Relaxed structures: SnWS2Se2

In SnWS2Se2, every Sn atom was replaced by Fe, Ge, Pd or Pb. Each began in the structure of SnWS2Se2, and the atoms and the lattice relaxed within its symmetry.

FeWS2Se2 (C2/m), spin-polarized, unstable to distortion according to a learned potential, relaxed in rVV10:
{"group": "C2/m", "cell": {"a": 13.173, "b": 3.357, "c": 5.918, "beta": 116.28}, "sites": [["Fe", "2d", 0, 0.5, 0.5], ["S", "4i", 0.1185, 0.5, 0.2992], ["Se", "4i", 0.1325, 0, 0.7898], ["W", "2a", 0, 0, 0]]}

GeWS2Se2 (C2/m), unstable to distortion according to a learned potential, relaxed in rVV10:
{"group": "C2/m", "cell": {"a": 13.121, "b": 3.492, "c": 6.534, "beta": 117.35}, "sites": [["Ge", "2d", 0, 0.5, 0.5], ["S", "4i", 0.1163, 0.5, 0.2729], ["Se", "4i", 0.1339, 0, 0.8165], ["W", "2a", 0, 0, 0]]}

PdWS2Se2 (C2/m), unstable to distortion according to a learned potential, relaxed in rVV10:
{"group": "C2/m", "cell": {"a": 12.815, "b": 3.447, "c": 6.438, "beta": 118.91}, "sites": [["Pd", "2d", 0, 0.5, 0.5], ["S", "4i", 0.1173, 0.5, 0.2879], ["Se", "4i", 0.1398, 0, 0.8199], ["W", "2a", 0, 0, 0]]}

PbWS2Se2 (C2/m), unstable to distortion according to a learned potential, relaxed in rVV10:
{"group": "C2/m", "cell": {"a": 13.017, "b": 3.504, "c": 7.277, "beta": 115.0}, "sites": [["Pb", "2d", 0, 0.5, 0.5], ["S", "4i", 0.1141, 0.5, 0.2351], ["Se", "4i", 0.1438, 0, 0.8477], ["W", "2a", 0, 0, 0]]}

FeWS2Se2 (C2/m), held on the lattice of SnWS2Se2, spin-polarized, relaxed in rVV10:
{"group": "C2/m", "cell": {"a": 13.203, "b": 3.56, "c": 6.844, "beta": 116.62}, "sites": [["Fe", "2d", 0, 0.5, 0.5], ["S", "4i", 0.1181, 0.5, 0.2361], ["Se", "4i", 0.1146, 0, 0.7618], ["W", "2a", 0, 0, 0]]}
